Orthorhombic Hf3NbCN3 from first principles

This crystal was modelled from Hf3ZrCN3 (Pmm2; itself made from HfN by substitution) by replacing Zr by Nb.

We optimised the atoms and lattice with plane-wave PBEsol in our DFT code, keeping the symmetry. For comparison we relaxed it with the machine-learned potential PET-OMAD-S.

Computing times, on virtual CPUs of a shared AMD EPYC server
Method | k-points | One run
PBEsol (our DFT code) | 12×9×6 | 1.8 min on 1 CPU
r2SCAN (our DFT code) | 12×9×6 | 2.6 min on 1 CPU
r2SCAN-L (VASP) | 12×9×6 | not given
HSE06 (our DFT code) | 10×7×5 | 1.9 min on 6 CPUs
HISS (our DFT code) | 10×7×5 | 2.1 min on 6 CPUs
PET-OMAD-S | n/a | under 1 s on 1 CPU
PBEsol+DMFT (w2dynamics) | 12×8×6 | not given
One run is the wall time to compute the 8-atom cell from scratch, at fixed geometry with those k-points, plus any analysis of its bands, orbitals and charges, which differs between methods. DMFT's k-points and times are for primitive cells, which can have fewer atoms, and one run covers its bands and all the iterations of its loop.

The formation energy's elemental references include diamond-cubic C. The resistivity is only the part that phonons cause in a perfect, ordered crystal, by the Boltzmann equation with harmonic phonons and no thermal expansion. In tests, half of 74 compounds measured 1.1 to 2 times r2SCAN's value, or 1.2 to 2.1 times PBEsol's, in part from their defects. A quarter measured more, carbides often several times as much, and a few about a third less than was computed. Spin-orbit coupling is left out, and can matter with Hf: in tests with Ta, W, Re, Ir and Pt, leaving it out put the resistivity 4 to 36% low. The mean over directions is the inverse of the mean conductivity, and is near a polycrystal's value.

The crystal is orthorhombic (Pmm2). Its primitive cell in extended XYZ format, in Å:
8
Lattice="3.1793 0 0 0 4.4917 0 0 0 6.3728" pbc="T T T"
C 1.59 0 1.591
N 0 2.246 6.346
N 1.59 0 4.801
N 0 2.246 3.201
Nb 0 0 3.135
Hf 0 0 0.037
Hf 1.59 2.246 4.742
Hf 1.59 2.246 1.637

Method | Formation energy (eV/atom) | Volume per atom (Å³) | Resistivity from phonons at 300 K (mean over directions), in μΩ cm | Bulk modulus (GPa)
PBEsol | −1.551 | 11.38 | 24.9 | 283
PET-OMAD-S | −1.604 | 11.36 | n/a | 265

It has no band gap in PBEsol, and the states at the Fermi level are mainly Hf d and Nb d. It has none in HSE06 or HISS either. Dynamical mean-field theory (PBEsol+DMFT in w2dynamics; U = 3.1 eV and J = 0.48 eV on Nb d; a static U of 6 eV on N p) describes the paramagnet at 600 K. Such results depend on U and J, and some true Mott insulators stay metals. The paramagnet is a Fermi liquid. It has a mass enhancement of 1.0 and no large unscreened d moment.

At 0 K, PBEsol finds no imaginary vibration in a supercell of 192 atoms, though r2SCAN in our DFT code finds an imaginary vibration in a supercell of 192 atoms, which may only come from too few k-points.